LuScH2ClI3 (P3m1)

LuScH2ClI3 was built from Y2H2ClI3 (P3m1) by making a 2 + 2 superlattice of Y and Lu (0001) planes, then replacing Lu by Sc, then replacing Y by Lu.

Method
Structure relaxed by HSE06+D3 in the program VASP. Relaxed separately: r2SCAN+D3(BJ) (our DFT code).

Computing times, on virtual CPUs of a shared AMD EPYC server
Method | k-points | One run
HSE06+D3 (VASP) | 4×4×1 | not given
r2SCAN+D3(BJ) (our DFT code) | 8×8×1 | 83 s on 1 CPU
r2SCAN (VASP) | 8×8×1 | not given
One run is the wall time to compute the 16-atom cell from scratch, at fixed geometry with those k-points, plus any analysis of its bands, orbitals and charges, which differs between methods. Semilocal runs correct the energies, forces and stresses of HSE06+D3 (VASP) for a coarse k-mesh, and a single run's time leaves them out.

Spin-orbit coupling is left out of the properties listed below, though the crystal holds I. The formation energy's elemental references include the I2 molecule. HSE06+D3 (VASP): In tests on layered crystals, this functional mostly had a layer's own lattice within 1%, but put the layers 2 to 3% too far apart. The HSE06+D3 k-mesh is coarse, which can put its gap about 0.05 eV off.

Structure
The crystal is trigonal, P3m1 (No. 156), with a = 3.788 Å, c = 30.158 Å. Its sites are H 1b (1/3, 2/3, 0.2404), 1b (1/3, 2/3, 0.7436), 1c (2/3, 1/3, 0.0039), 1c (2/3, 1/3, 0.5008); Cl 1c (2/3, 1/3, 0.1862), 1c (2/3, 1/3, 0.6865); Sc 1a (0, 0, 0.0041), 1a (0, 0, 0.2383); Lu 1a (0, 0, 0.5009), 1a (0, 0, 0.7420); I 1b (1/3, 2/3, 0.0704), 1b (1/3, 2/3, 0.5710), 1b (1/3, 2/3, 0.4306), 1b (1/3, 2/3, 0.9375), 1c (2/3, 1/3, 0.3056), 1c (2/3, 1/3, 0.8127).

Properties
Property | HSE06+D3 | r2SCAN+D3(BJ)
Band gap (eV) | 3.09 | 2.37
Formation energy (eV/atom) | n/a | −1.518
Volume per atom (Å³) | 23.43 | 22.81
Harmonic-mean electron mass (m_e) | n/a | 3.076

In HSE06+D3 the gap is nearly direct. mTASK in the program VASP has no result, as it failed a test of convergence. The Bethe-Salpeter method HSE06+BSE in the program VASP has no result, as it failed a test of convergence.

Stability
At 0 K, rVV10 in our DFT code finds no imaginary vibration at the zone centre, though the machine-learned potential MACE-MPA-0+D3(BJ) finds a vibration that is very soft or unstable.